Relaxed structures: YAuSi

The outermost plane of Y on both faces of a (001) film of YAuSi was replaced by La, Nd or Gd. The film has 18 atoms in its cell. They relaxed, at the in-plane lattice that an earlier step gave it.

A (001) film of YAuSi, about 12 Å thick (on the ordered crystal's own axes), relaxed in PBEsol:
18
Lattice="7.0361 0 0 0 4.2253 0 0 0 23.6988" pbc="T T F"
Y 3.457 3.169 6.626
Si 5.602 1.056 7.143
Au 1.154 1.056 7.452
Au 5.737 3.169 8.556
Si 1.507 3.169 8.818
Y 3.563 1.056 9.427
Y 0.017 1.056 10.376
Si 5.028 3.169 11.047
Au 2.272 3.169 11.271
Au 4.765 1.056 12.428
Si 2.008 1.056 12.652
Y 7.019 3.169 13.323
Y 3.473 3.169 14.272
Si 5.529 1.056 14.881
Au 1.299 1.056 15.142
Au 5.882 3.169 16.247
Si 1.434 3.169 16.556
Y 3.579 1.056 17.073

A (001) film of YAuSi, about 12 Å thick (on the ordered crystal's own axes), with La for the outermost Y, relaxed in PBEsol:
18
Lattice="7.0361 0 0 0 4.2253 0 0 0 23.4469" pbc="T T F"
La 3.385 3.169 6.276
Si 5.563 1.056 6.984
Au 1.047 1.056 7.37
Au 5.756 3.169 8.401
Si 1.539 3.169 8.706
Y 3.587 1.056 9.28
Y 0.031 1.056 10.274
Si 5.046 3.169 10.897
Au 2.292 3.169 11.152
Au 4.744 1.056 12.295
Si 1.99 1.056 12.55
Y 7.005 3.169 13.173
Y 3.449 3.169 14.167
Si 5.497 1.056 14.741
Au 1.28 1.056 15.046
Au 5.99 3.169 16.077
Si 1.473 3.169 16.463
La 3.651 1.056 17.171

A (001) film of YAuSi, about 12 Å thick (on the ordered crystal's own axes), with Nd for the outermost Y, spin-polarized, relaxed in PBEsol:
18
Lattice="7.0361 0 0 0 4.2253 0 0 0 23.4469" pbc="T T F"
Nd 3.362 3.169 6.317
Si 5.564 1.056 7.009
Au 1.023 1.056 7.401
Au 5.748 3.169 8.412
Si 1.53 3.169 8.704
Y 3.581 1.056 9.26
Y 0.024 1.056 10.289
Si 5.032 3.169 10.901
Au 2.291 3.169 11.15
Au 4.745 1.056 12.297
Si 2.004 1.056 12.546
Y 7.012 3.169 13.158
Y 3.456 3.169 14.187
Si 5.506 1.056 14.743
Au 1.288 1.056 15.035
Au 6.013 3.169 16.046
Si 1.472 3.169 16.438
Nd 3.674 1.056 17.13

A (001) film of YAuSi, about 12 Å thick (on the ordered crystal's own axes), with Gd for the outermost Y, spin-polarized, relaxed in PBEsol:
18
Lattice="7.0361 0 0 0 4.2253 0 0 0 23.4469" pbc="T T F"
Gd 3.416 3.169 6.448
Si 5.594 1.056 7.018
Au 1.115 1.056 7.338
Au 5.744 3.169 8.425
Si 1.518 3.169 8.702
Y 3.572 1.056 9.286
Y 0.023 1.056 10.257
Si 5.03 3.169 10.914
Au 2.279 3.169 11.152
Au 4.757 1.056 12.295
Si 2.006 1.056 12.533
Y 7.013 3.169 13.19
Y 3.464 3.169 14.161
Si 5.518 1.056 14.745
Au 1.292 1.056 15.022
Au 5.921 3.169 16.109
Si 1.442 3.169 16.429
Gd 3.62 1.056 16.998
